Relaxed structures: Al2GeTe

In Al2GeTe, one Te atom in 10 was replaced by As, Se or Bi. All runs used one cell of 40 atoms, in which the atoms and the lattice relaxed.

Al2GeTe (I-42d), relaxed in r2SCAN+rVV10+SOC:
{"group": "I-42d", "cell": {"a": 5.963, "c": 11.928}, "sites": [["Al", "8d", 0.2068, 0.25, 0.125], ["Ge", "4a", 0, 0, 0], ["Te", "4b", 0, 0, 0.5]]}

Al2GeTe (I-42d), relaxed in HISS:
{"group": "I-42d", "cell": {"a": 5.96, "c": 11.926}, "sites": [["Al", "8d", 0.208, 0.25, 0.125], ["Ge", "4a", 0, 0, 0], ["Te", "4b", 0, 0, 0.5]]}

As substituting for Te in Al2GeTe (I-42d), 1 in 10, relaxed in r2SCAN:
{"group": "I-4", "cell": {"a": 13.31, "c": 11.909}, "sites": [["Al", "8g", 0.0313, 0.6422, 0.6248], ["Al", "8g", 0.0374, 0.1531, 0.3862], ["Al", "8g", 0.0585, 0.1333, 0.8741], ["Al", "8g", 0.0686, 0.6594, 0.1264], ["Al", "8g", 0.2327, 0.2421, 0.6261], ["As", "2b", 0, 0, 0.5], ["Ge", "2a", 0, 0, 0], ["Ge", "2d", 0, 0.5, 0.75], ["Ge", "8g", 0.0975, 0.8013, 0.253], ["Ge", "8g", 0.0997, 0.297, 0.4975], ["Te", "2c", 0, 0.5, 0.25], ["Te", "8g", 0.0994, 0.3004, 0.0004], ["Te", "8g", 0.0998, 0.8013, 0.748]]}

As substituting for Te in Al2GeTe (I-42d), 1 in 10, relaxed in PBEsol:
{"group": "I-4", "cell": {"a": 13.275, "c": 11.888}, "sites": [["Al", "8g", 0.0316, 0.6426, 0.6248], ["Al", "8g", 0.0379, 0.1527, 0.3861], ["Al", "8g", 0.0585, 0.1338, 0.8741], ["Al", "8g", 0.0679, 0.6592, 0.1262], ["Al", "8g", 0.233, 0.2422, 0.6262], ["As", "2b", 0, 0, 0.5], ["Ge", "2a", 0, 0, 0], ["Ge", "2d", 0, 0.5, 0.75], ["Ge", "8g", 0.097, 0.8012, 0.2531], ["Ge", "8g", 0.0998, 0.2969, 0.4972], ["Te", "2c", 0, 0.5, 0.25], ["Te", "8g", 0.0996, 0.3005, 0.0003], ["Te", "8g", 0.0999, 0.8014, 0.748]]}

Se substituting for Te in Al2GeTe (I-42d), 1 in 10, relaxed in r2SCAN:
{"group": "I-4", "cell": {"a": 13.316, "c": 11.927}, "sites": [["Al", "8g", 0.0313, 0.6415, 0.6244], ["Al", "8g", 0.039, 0.1593, 0.3818], ["Al", "8g", 0.0583, 0.1332, 0.8749], ["Al", "8g", 0.0687, 0.6594, 0.1272], ["Al", "8g", 0.234, 0.2419, 0.6259], ["Ge", "2a", 0, 0, 0], ["Ge", "2d", 0, 0.5, 0.75], ["Ge", "8g", 0.099, 0.802, 0.2525], ["Ge", "8g", 0.1009, 0.2976, 0.499], ["Se", "2b", 0, 0, 0.5], ["Te", "2c", 0, 0.5, 0.25], ["Te", "8g", 0.0986, 0.3007, 0.0004], ["Te", "8g", 0.0991, 0.8012, 0.7476]]}

Se substituting for Te in Al2GeTe (I-42d), 1 in 10, relaxed in PBEsol:
{"group": "I-4", "cell": {"a": 13.279, "c": 11.908}, "sites": [["Al", "8g", 0.0315, 0.6418, 0.6243], ["Al", "8g", 0.0393, 0.1586, 0.3821], ["Al", "8g", 0.0582, 0.1338, 0.875], ["Al", "8g", 0.0682, 0.6592, 0.1273], ["Al", "8g", 0.2347, 0.2422, 0.626], ["Ge", "2a", 0, 0, 0], ["Ge", "2d", 0, 0.5, 0.75], ["Ge", "8g", 0.0988, 0.8021, 0.2526], ["Ge", "8g", 0.1012, 0.2975, 0.4988], ["Se", "2b", 0, 0, 0.5], ["Te", "2c", 0, 0.5, 0.25], ["Te", "8g", 0.0985, 0.3009, 0.0004], ["Te", "8g", 0.0991, 0.8012, 0.7474]]}

Se substituting for Te in Al2GeTe (I-42d), 1 in 10, relaxed in HISS:
{"group": "I-4", "cell": {"a": 13.269, "c": 11.891}, "sites": [["Al", "8g", 0.0317, 0.6417, 0.6244], ["Al", "8g", 0.0393, 0.1589, 0.3818], ["Al", "8g", 0.0581, 0.1338, 0.8749], ["Al", "8g", 0.0682, 0.6592, 0.1273], ["Al", "8g", 0.2346, 0.2421, 0.6259], ["Ge", "2a", 0, 0, 0], ["Ge", "2d", 0, 0.5, 0.75], ["Ge", "8g", 0.0991, 0.802, 0.2525], ["Ge", "8g", 0.101, 0.2976, 0.499], ["Se", "2b", 0, 0, 0.5], ["Te", "2c", 0, 0.5, 0.25], ["Te", "8g", 0.0986, 0.3008, 0.0004], ["Te", "8g", 0.0991, 0.8012, 0.7476]]}

Se substituting for Te in Al2GeTe (I-42d), 1 in 10, relaxed in HSE06:
{"group": "I-4", "cell": {"a": 13.312, "c": 11.945}, "sites": [["Al", "8g", 0.0319, 0.6418, 0.6244], ["Al", "8g", 0.0393, 0.1587, 0.3818], ["Al", "8g", 0.0581, 0.134, 0.875], ["Al", "8g", 0.068, 0.6591, 0.1272], ["Al", "8g", 0.2347, 0.2422, 0.6259], ["Ge", "2a", 0, 0, 0], ["Ge", "2d", 0, 0.5, 0.75], ["Ge", "8g", 0.099, 0.802, 0.2524], ["Ge", "8g", 0.1009, 0.2976, 0.499], ["Se", "2b", 0, 0, 0.5], ["Te", "2c", 0, 0.5, 0.25], ["Te", "8g", 0.0986, 0.3008, 0.0004], ["Te", "8g", 0.0991, 0.8012, 0.7476]]}

Bi substituting for Te in Al2GeTe (I-42d), 1 in 10, relaxed in r2SCAN:
{"group": "I-4", "cell": {"a": 13.39, "c": 11.976}, "sites": [["Al", "8g", 0.0334, 0.6417, 0.6256], ["Al", "8g", 0.041, 0.1659, 0.3752], ["Al", "8g", 0.0586, 0.1325, 0.8746], ["Al", "8g", 0.0664, 0.6582, 0.1237], ["Al", "8g", 0.2312, 0.2412, 0.6245], ["Bi", "2b", 0, 0, 0.5], ["Ge", "2a", 0, 0, 0], ["Ge", "2d", 0, 0.5, 0.75], ["Ge", "8g", 0.0987, 0.3005, 0.4994], ["Ge", "8g", 0.1, 0.7987, 0.2491], ["Te", "2c", 0, 0.5, 0.25], ["Te", "8g", 0.1009, 0.7996, 0.7511], ["Te", "8g", 0.1011, 0.2995, 0.9998]]}

Bi substituting for Te in Al2GeTe (I-42d), 1 in 10, relaxed in PBEsol:
{"group": "I-4", "cell": {"a": 13.352, "c": 11.954}, "sites": [["Al", "8g", 0.0341, 0.642, 0.6257], ["Al", "8g", 0.0414, 0.1656, 0.3748], ["Al", "8g", 0.0584, 0.1329, 0.8744], ["Al", "8g", 0.0657, 0.6579, 0.1234], ["Al", "8g", 0.2313, 0.2413, 0.6243], ["Bi", "2b", 0, 0, 0.5], ["Ge", "2a", 0, 0, 0], ["Ge", "2d", 0, 0.5, 0.75], ["Ge", "8g", 0.0983, 0.3005, 0.4993], ["Ge", "8g", 0.0999, 0.7985, 0.249], ["Te", "2c", 0, 0.5, 0.25], ["Te", "8g", 0.1011, 0.7996, 0.7514], ["Te", "8g", 0.1013, 0.2993, 0.9997]]}

Bi substituting for Te in Al2GeTe (I-42d), 1 in 10, relaxed in r2SCAN+rVV10+SOC:
{"group": "I-4", "cell": {"a": 13.351, "c": 11.932}, "sites": [["Al", "8g", 0.0335, 0.6417, 0.6255], ["Al", "8g", 0.0411, 0.1663, 0.375], ["Al", "8g", 0.0585, 0.1325, 0.8746], ["Al", "8g", 0.0663, 0.6583, 0.1239], ["Al", "8g", 0.2313, 0.2412, 0.6245], ["Bi", "2b", 0, 0, 0.5], ["Ge", "2a", 0, 0, 0], ["Ge", "2d", 0, 0.5, 0.75], ["Ge", "8g", 0.0987, 0.3006, 0.4995], ["Ge", "8g", 0.1002, 0.7989, 0.2491], ["Te", "2c", 0, 0.5, 0.25], ["Te", "8g", 0.1008, 0.7997, 0.751], ["Te", "8g", 0.101, 0.2995, 0.9998]]}
